Relaxed structures: HfSnS4

Sheets with different numbers of (100) layers were taken from layered HfSnS4, stacked as in the bulk. Indices refer to the conventional cell of the ordered crystal (C2/m). On the hexagonal axes of the simpler crystal in which Hf and Sn aren't told apart, (100) is of the type {0001}. Each sheet stands free in vacuum, and its atoms and in-plane lattice relaxed.

A sheet of HfSnS4 (C2/m), 3 layers, relaxed in PBE+D3(BJ) (VASP):
18
Lattice="6.3563 0 0 0 3.6247 0 0 0 27.5221" pbc="T T F"
S 2.089 0 6.464
S 5.221 1.812 6.461
Sn 6.273 0 7.93
Hf 3.093 1.812 7.94
S 4.099 0 9.399
S 0.964 1.812 9.407
S 1.923 0 12.297
S 5.159 1.812 12.306
Hf 6.153 0 13.777
Sn 2.983 1.812 13.762
S 4.022 0 15.235
S 0.807 1.812 15.241
S 1.783 0 18.122
S 5 1.812 18.117
Hf 6.009 0 19.577
Sn 2.82 1.812 19.6
S 3.882 0 21.061
S 0.644 1.812 21.06
